Relaxed structures: CaPtAs

Films of CaPtAs with (11-20) faces were cut to different thicknesses. Each has the bulk's composition, and bare surfaces. Indices refer to the conventional cell of the ordered crystal (P-6m2). The in-plane lattice was held at the bulk's, and all atoms relaxed.

The (11-20) surface of CaPtAs (P-6m2), 4.2 Å film, relaxed in r2SCAN:
18
Lattice="12.654 0 0 0 7.2761 0 0 0 15.0956" pbc="T T F"
As 6.327 0.134 5.988
As 1.328 0.499 6.004
As 11.326 0.499 6.004
Ca 0 3.482 6.017
Ca 3.959 3.779 7.167
Ca 8.695 3.779 7.167
Pt 1.561 5.665 7.178
Pt 11.093 5.665 7.178
Pt 6.327 1.965 7.532
Pt 6.327 5.603 7.563
Ca 3.959 0.141 7.929
Ca 8.695 0.141 7.929
Pt 1.561 2.027 7.918
Pt 11.093 2.027 7.918
As 6.327 3.773 9.107
As 1.328 4.137 9.091
As 11.326 4.137 9.091
Ca 0 7.12 9.079

The (11-20) surface of CaPtAs (P-6m2), 4.2 Å film, relaxed in PBEsol:
18
Lattice="12.4161 0 0 0 7.2595 0 0 0 15.0956" pbc="T T F"
As 6.208 0.132 5.984
As 1.31 0.481 5.999
As 11.106 0.481 5.999
Ca 0 3.503 6.006
Ca 3.893 3.772 7.154
Ca 8.523 3.772 7.154
Pt 1.506 5.654 7.203
Pt 10.91 5.654 7.203
Pt 6.208 1.958 7.533
Pt 6.208 5.588 7.563
Ca 3.893 0.143 7.942
Ca 8.523 0.143 7.942
Pt 1.506 2.024 7.893
Pt 10.91 2.024 7.893
As 6.208 3.762 9.111
As 1.31 4.11 9.096
As 11.106 4.11 9.096
Ca 0 7.133 9.09

The (11-20) surface of CaPtAs (P-6m2), 6.3 Å film, relaxed in r2SCAN:
27
Lattice="12.654 0 0 0 7.2761 0 0 0 17.1913" pbc="T T F"
As 6.327 6.476 6.237
As 1.248 0.815 6.364
As 11.406 0.815 6.364
Ca 0 3.722 6.392
Ca 4.523 4.139 6.472
Ca 8.131 4.139 6.472
Pt 6.327 1.565 6.805
Pt 2.072 5.819 6.847
Pt 10.582 5.819 6.847
Ca 4.147 0.347 8.596
Ca 8.507 0.347 8.596
Pt 1.384 1.93 8.596
Pt 11.269 1.93 8.596
As 6.327 3.106 8.596
As 2.404 4.142 8.596
As 10.25 4.142 8.596
Pt 6.327 5.569 8.596
Ca 0 6.456 8.596
Pt 2.072 5.819 10.344
Pt 10.582 5.819 10.344
Pt 6.327 1.565 10.386
Ca 4.523 4.139 10.719
Ca 8.131 4.139 10.719
As 1.248 0.815 10.828
As 11.406 0.815 10.828
Ca 0 3.722 10.799
As 6.327 6.476 10.954

The (11-20) surface of CaPtAs (P-6m2), 6.3 Å film, relaxed in PBEsol:
27
Lattice="12.4161 0 0 0 7.2595 0 0 0 17.1913" pbc="T T F"
As 6.208 6.358 6.247
As 1.253 0.894 6.377
As 11.163 0.894 6.377
Ca 0 3.805 6.411
Ca 4.413 4.023 6.49
Ca 8.003 4.023 6.49
Pt 6.208 1.453 6.811
Pt 2.065 5.879 6.833
Pt 10.351 5.879 6.833
Ca 4.057 0.266 8.596
Ca 8.359 0.266 8.596
Pt 1.369 2.005 8.596
Pt 11.047 2.005 8.596
As 6.208 2.998 8.596
As 2.358 4.223 8.596
As 10.059 4.223 8.596
Pt 6.208 5.456 8.596
Ca 0 6.52 8.596
Pt 6.208 1.453 10.38
Pt 2.065 5.879 10.359
Pt 10.351 5.879 10.359
Ca 4.413 4.023 10.701
Ca 8.003 4.023 10.701
As 1.253 0.894 10.814
As 11.163 0.894 10.814
Ca 0 3.805 10.781
As 6.208 6.358 10.944

The (11-20) surface of CaPtAs (P-6m2), 8.4 Å film, relaxed in r2SCAN:
36
Lattice="12.654 0 0 0 7.2761 0 0 0 19.2869" pbc="T T F"
As 1.283 1.188 6.189
As 11.371 1.188 6.189
As 6.327 6.065 6.237
Ca 0 4.036 6.643
Pt 6.327 1.125 6.814
Ca 4.18 3.68 6.8
Ca 8.474 3.68 6.8
Pt 1.965 6.254 6.884
Pt 10.689 6.254 6.884
Pt 2.013 2.209 8.288
Pt 10.641 2.209 8.288
Pt 6.327 4.999 8.409
Ca 4.207 7.259 8.524
Ca 8.447 7.259 8.524
As 6.327 2.524 8.733
As 2.149 4.712 8.75
As 10.505 4.712 8.75
Ca 0 7.049 8.844
Ca 0 3.411 10.443
As 2.149 1.074 10.537
As 10.505 1.074 10.537
As 6.327 6.162 10.554
Ca 4.207 3.621 10.763
Ca 8.447 3.621 10.763
Pt 6.327 1.361 10.878
Pt 2.013 5.847 10.999
Pt 10.641 5.847 10.999
Pt 1.965 2.616 12.403
Pt 10.689 2.616 12.403
Ca 4.18 0.041 12.486
Ca 8.474 0.041 12.486
Pt 6.327 4.763 12.473
Ca 0 0.398 12.644
As 6.327 2.427 13.05
As 1.283 4.826 13.098
As 11.371 4.826 13.098

The (11-20) surface of CaPtAs (P-6m2), 8.4 Å film, relaxed in PBEsol:
36
Lattice="12.4161 0 0 0 7.2595 0 0 0 19.2869" pbc="T T F"
As 1.273 1.186 6.222
As 11.143 1.186 6.222
As 6.208 6.034 6.239
Ca 0 4.025 6.659
Pt 6.208 1.097 6.818
Ca 4.115 3.666 6.797
Ca 8.301 3.666 6.797
Pt 1.949 6.233 6.883
Pt 10.467 6.233 6.883
Pt 1.989 2.218 8.317
Pt 10.428 2.218 8.317
Pt 6.208 5.003 8.433
Ca 4.134 7.246 8.54
Ca 8.282 7.246 8.54
As 6.208 2.525 8.708
As 2.109 4.704 8.749
As 10.307 4.704 8.749
Ca 0 7.034 8.839
Ca 0 3.404 10.448
As 2.109 1.074 10.538
As 10.307 1.074 10.538
As 6.208 6.155 10.579
Ca 4.134 3.616 10.747
Ca 8.282 3.616 10.747
Pt 6.208 1.373 10.854
Pt 1.989 5.848 10.97
Pt 10.428 5.848 10.97
Pt 1.949 2.603 12.404
Pt 10.467 2.603 12.404
Ca 4.115 0.036 12.49
Ca 8.301 0.036 12.49
Pt 6.208 4.727 12.469
Ca 0 0.396 12.628
As 6.208 2.404 13.048
As 1.273 4.816 13.065
As 11.143 4.816 13.065
